Relaxed structures: Cd3ZnS4

One point defect at a time was put into Cd3ZnS4: Cd-on-Zn antisite; Li interstitial. The perfect cell has 32 atoms. Its lattice was held, and the atoms relaxed.

Cd3ZnS4 (P1), relaxed in LDA (Quantum ESPRESSO):
32
Lattice="-6.6298 -5.9614 -0.0142 -5.439 1.9871 -6.8387 1.1909 -7.9486 -6.8245" pbc="T T T"
Cd -4.256 -5.961 -13.651
Cd -7.804 -9.936 -11.908
S -5.366 -5.962 -11.39
Zn -4.859 -7.949 -10.249
Zn -4.859 -3.975 -10.249
S -9.228 -9.936 -9.876
S -2.598 -7.948 -9.862
S -9.228 -5.961 -9.876
Cd -8.474 -7.948 -8.604
Cd -1.844 -5.961 -8.59
Cd -8.474 -3.974 -8.604
S -6.01 -11.923 -8.243
S -6.01 -7.948 -8.243
S -6.01 -3.974 -8.243
Cd -5.447 -9.935 -6.826
Cd -5.447 -5.961 -6.826
Cd -5.447 -1.987 -6.826
S -2.994 -9.936 -6.401
S -2.994 -5.962 -6.401
S -9.624 -3.974 -6.416
S -2.994 -1.987 -6.401
Cd -2.365 -7.949 -5.07
Cd -8.995 -5.962 -5.084
Cd -2.365 -3.975 -5.07
S -6.557 -9.936 -4.566
S -6.557 -5.962 -4.566
S -6.557 -1.987 -4.566
Zn -6.05 -7.949 -3.424
Zn -6.05 -3.975 -3.424
S -3.789 -3.974 -3.037
Cd -3.035 -1.987 -1.765
S -0.571 -1.987 -1.405

Cd3ZnS4 (P1), relaxed in PBE+D3(BJ) (CP2K):
32
Lattice="-6.7557 -6.0729 -0.0141 -5.5419 2.0243 -6.9648 1.2138 -8.0972 -6.9507" pbc="T T T"
Cd -4.336 -6.072 -13.902
Cd -7.949 -10.123 -12.132
S -5.467 -6.07 -11.598
Zn -4.945 -8.092 -10.43
Zn -4.945 -4.044 -10.43
S -9.399 -10.124 -10.062
S -9.399 -6.076 -10.062
S -2.644 -8.1 -10.048
Cd -8.642 -8.101 -8.765
Cd -1.886 -6.077 -8.751
Cd -8.642 -4.052 -8.765
S -6.129 -12.144 -8.393
S -6.129 -8.096 -8.393
S -6.129 -4.047 -8.393
Cd -5.549 -10.12 -6.951
Cd -5.549 -6.072 -6.951
Cd -5.549 -2.023 -6.951
S -3.05 -10.123 -6.521
S -3.05 -6.075 -6.521
S -9.806 -4.05 -6.535
S -3.05 -2.026 -6.521
Cd -2.407 -8.099 -5.167
Cd -9.163 -6.075 -5.181
Cd -2.407 -4.051 -5.167
S -6.68 -10.118 -4.648
S -6.68 -6.07 -4.648
S -6.68 -2.021 -4.648
Zn -6.159 -8.092 -3.48
Zn -6.159 -4.044 -3.48
S -3.858 -4.052 -3.097
Cd -3.1 -2.028 -1.801
S -0.587 -2.023 -1.429

A neutral Cd-on-Zn antisite in Cd3ZnS4 (P1), 32-atom cell, relaxed in LDA (Quantum ESPRESSO):
32
Lattice="-6.6298 -5.9614 -0.0142 -5.439 1.9871 -6.8387 1.1909 -7.9486 -6.8245" pbc="T T T"
Cd -4.238 -5.968 -13.604
Cd -7.845 -9.904 -11.93
S -5.373 -5.94 -11.373
Zn -4.861 -7.912 -10.259
Zn -4.85 -3.976 -10.24
S -9.223 -9.943 -9.877
S -2.607 -7.945 -9.859
S -9.222 -5.963 -9.866
Cd -8.478 -7.955 -8.609
Cd -1.893 -5.964 -8.565
Cd -8.446 -4.002 -8.579
S -6.018 -7.968 -8.27
S -5.988 -3.992 -8.236
S -6.092 -11.923 -8.107
Cd -5.45 -5.997 -6.858
Cd -5.448 -1.975 -6.88
Cd -5.451 -9.905 -6.805
S -3.003 -9.901 -6.417
S -3.02 -5.963 -6.375
S -9.608 -3.976 -6.402
S -3.009 -2.018 -6.419
Cd -2.363 -7.943 -5.056
Cd -9.044 -5.996 -5.098
Cd -2.323 -3.979 -5.087
S -6.596 -1.848 -4.663
S -6.534 -9.954 -4.55
S -6.605 -6.104 -4.649
Zn -6.037 -7.985 -3.427
Cd -6.065 -3.973 -3.448
S -3.636 -3.969 -3
Cd -2.992 -1.949 -1.746
S -0.536 -1.95 -1.408

A neutral Cd-on-Zn antisite in Cd3ZnS4 (P1), 32-atom cell, relaxed in PBE+D3(BJ) (CP2K):
32
Lattice="-6.7557 -6.0729 -0.0141 -5.5419 2.0243 -6.9648 1.2138 -8.0972 -6.9507" pbc="T T T"
Cd -4.316 -6.081 -13.856
Cd -7.994 -10.091 -12.148
S -5.476 -6.044 -11.585
Zn -4.963 -8.055 -10.456
Zn -4.94 -4.042 -10.431
S -9.398 -10.132 -10.057
S -2.665 -8.097 -10.038
S -9.395 -6.076 -10.044
Cd -8.644 -8.108 -8.764
Cd -1.937 -6.081 -8.721
Cd -8.606 -4.08 -8.731
S -6.135 -8.118 -8.426
S -6.1 -4.066 -8.389
S -6.212 -12.147 -8.257
Cd -5.548 -6.111 -6.991
Cd -5.546 -2.009 -7.013
Cd -5.55 -10.092 -6.936
S -3.058 -10.089 -6.534
S -3.077 -6.076 -6.488
S -9.789 -4.055 -6.515
S -3.065 -2.061 -6.532
Cd -9.22 -6.113 -5.184
Cd -2.364 -4.057 -5.173
Cd -2.41 -8.094 -5.146
S -6.72 -1.882 -4.755
S -6.731 -6.21 -4.741
S -6.654 -10.135 -4.638
Zn -6.145 -8.122 -3.501
Cd -6.176 -4.043 -3.507
S -3.704 -4.046 -3.049
Cd -3.047 -1.986 -1.776
S -0.543 -1.984 -1.441

A neutral Li interstitial in Cd3ZnS4 (P1), 32-atom cell, relaxed in LDA (Quantum ESPRESSO):
33
Lattice="-6.6298 -5.9614 -0.0142 -5.439 1.9871 -6.8387 1.1909 -7.9486 -6.8245" pbc="T T T"
Cd -7.817 -9.894 -12.04
S -5.298 -5.875 -11.381
Zn -4.815 -7.854 -10.283
Zn -4.768 -3.921 -10.221
S -9.089 -9.887 -9.855
S -2.578 -7.926 -9.884
S -9.209 -5.888 -9.892
Li -6.676 -9.885 -9.398
Cd -8.395 -3.923 -8.628
Cd -8.521 -7.804 -8.54
Cd -1.876 -6.008 -8.54
S -5.987 -11.844 -8.259
S -5.999 -7.92 -8.262
S -5.941 -3.954 -8.241
Cd -5.432 -1.941 -6.856
Cd -5.433 -13.871 -6.829
Cd -5.43 -5.92 -6.794
Cd -5.387 -9.878 -6.734
S -9.605 -3.95 -6.472
S -2.937 -9.84 -6.422
S -2.982 -5.93 -6.366
S -2.997 -1.954 -6.351
Cd -8.973 -5.897 -5.097
Cd -2.302 -3.945 -5.064
Cd -2.292 -7.897 -5.036
S -6.551 -5.935 -4.56
S -6.551 -1.944 -4.561
S -6.508 -9.9 -4.512
Zn -5.988 -3.981 -3.454
Zn -6.03 -7.896 -3.413
S -3.751 -3.938 -3.048
Cd -2.998 -1.957 -1.791
S -0.548 -1.931 -1.405

A neutral Li interstitial in Cd3ZnS4 (P1), 32-atom cell, relaxed in PBE+D3(BJ) (CP2K):
33
Lattice="-6.7557 -6.0729 -0.0141 -5.5419 2.0243 -6.9648 1.2138 -8.0972 -6.9507" pbc="T T T"
Cd -7.976 -10.078 -12.275
S -5.392 -5.978 -11.594
Zn -4.894 -7.99 -10.479
Zn -4.851 -4.005 -10.385
S -2.623 -8.073 -10.071
S -9.389 -5.997 -10.076
S -9.248 -10.072 -10.033
Li -6.79 -10.066 -9.575
Cd -8.558 -3.994 -8.794
Cd -8.694 -7.942 -8.695
Cd -1.915 -6.126 -8.693
S -6.098 -12.051 -8.42
S -6.117 -8.074 -8.422
S -6.058 -4.032 -8.379
Cd -5.539 -14.122 -6.966
Cd -5.533 -1.977 -6.978
Cd -5.53 -6.041 -6.915
Cd -5.483 -10.056 -6.844
S -9.792 -4.023 -6.599
S -2.989 -10.017 -6.542
S -3.037 -6.047 -6.481
S -3.054 -1.985 -6.464
Cd -9.14 -5.996 -5.192
Cd -2.336 -4.02 -5.169
Cd -2.33 -8.047 -5.119
S -6.629 -10.097 -4.585
S -6.675 -6.054 -4.642
S -6.685 -1.977 -4.643
Zn -6.153 -8.057 -3.464
Zn -6.094 -4.058 -3.531
S -3.819 -4.014 -3.117
Cd -3.07 -1.997 -1.833
S -0.572 -1.969 -1.424
